Relaxed structures: PbI2

Biaxial strain was applied to PbI2 in the (0001) plane. Positive strain is tensile. The atoms and the rest of the lattice relaxed, so that the only stress is the imposed one.

PbI2 (P-3m1), -0.75% biaxial strain in the (0001) plane, relaxed in PBE+D3(BJ) (VASP):
{"group": "P-3m1", "cell": {"a": 4.524, "c": 7.026}, "sites": [["I", "2d", "1/3", "2/3", 0.2716], ["Pb", "1a", 0, 0, 0]]}

PbI2 (P-3m1), -1.5% biaxial strain in the (0001) plane, relaxed in PBE+D3(BJ) (VASP):
{"group": "P-3m1", "cell": {"a": 4.49, "c": 7.076}, "sites": [["I", "2d", "1/3", "2/3", 0.2724], ["Pb", "1a", 0, 0, 0]]}

PbI2 (P-3m1), -2.25% biaxial strain in the (0001) plane, relaxed in PBE+D3(BJ) (VASP):
{"group": "P-3m1", "cell": {"a": 4.456, "c": 7.127}, "sites": [["I", "2d", "1/3", "2/3", 0.2731], ["Pb", "1a", 0, 0, 0]]}

PbI2 (P-3m1), -2.25% biaxial strain in the (0001) plane, other dimensions held, relaxed in PBE+D3(BJ) (VASP):
{"group": "P-3m1", "cell": {"a": 4.456, "c": 6.974}, "sites": [["I", "2d", "1/3", "2/3", 0.2772], ["Pb", "1a", 0, 0, 0]]}
